Orthorhombic MoCoP from first principles

The starting structure is Materials Project mp-22262.

Method
VASP relaxed the atoms and the lattice in PBE, with PBE PAW potentials (P, Co, Mo_pv), a 520 eV cutoff, Gaussian smearing of 0.1 eV and 5×7×4 k-points along the computed cell's own vectors. The spins are collinear and spin–orbit coupling is left out, so no moment has an orbital part. An atom's moment is the part within a sphere round it, so the atoms' moments needn't add up to the cell's.

Computing times, on virtual CPUs of a shared server
Method | k-points | Work | Runs | Total CPU time
PBE (VASP) | 5×7×4 | 1 cell of 12 atoms, relaxed | 6 | 2.9 h
A total includes any relaxation, mostly from another method's geometry, and further runs for band edges, spin states, other properties or references, whose cells and meshes can differ.

The PBE formation energy is against the pure elements, each relaxed by the same method, and has no fitted corrections. In a test on known compounds, such values lay typically 0.05 eV per atom from measured enthalpies, and over 0.18 in one case of ten. It doesn't show whether the crystal is stable against other compounds.

Structure
The crystal is orthorhombic, Pnma (No. 62), with a = 5.804 Å, b = 3.731 Å, c = 6.727 Å. These and the sites are of the conventional cell, and the computed one has 12 atoms.

Element | Site | Position | Spin moment in PBE (μB)
P | 4c | 0.2339, 1/4, 0.1192 | 0.00
Co | 4c | 0.3595, 1/4, 0.4329 | 0.00
Mo | 4c | 0.0319, 3/4, 0.3298 | 0.00

Results
Net spin moment of the 12-atom cell: PBE gives 0.00 μB
Formation energy: PBE gives −0.633 eV/atom
Volume: PBE gives 12.14 Å³ per atom

In PBE the state given has no atom with a moment of 0.1 μB or more, and no gap or one of under 0.1 eV. Its spins started with sizes of 2.5 μB on Co. The crystal was first relaxed from a start with parallel spins, and two other patterns of signs were then tried at that geometry. Both ended with much the same moments as the first. An order that wasn't tried may lie lower. The relaxation kept the symmetry of the atoms and their starting spins. Any distortions of under 0.02 Å were then averaged out.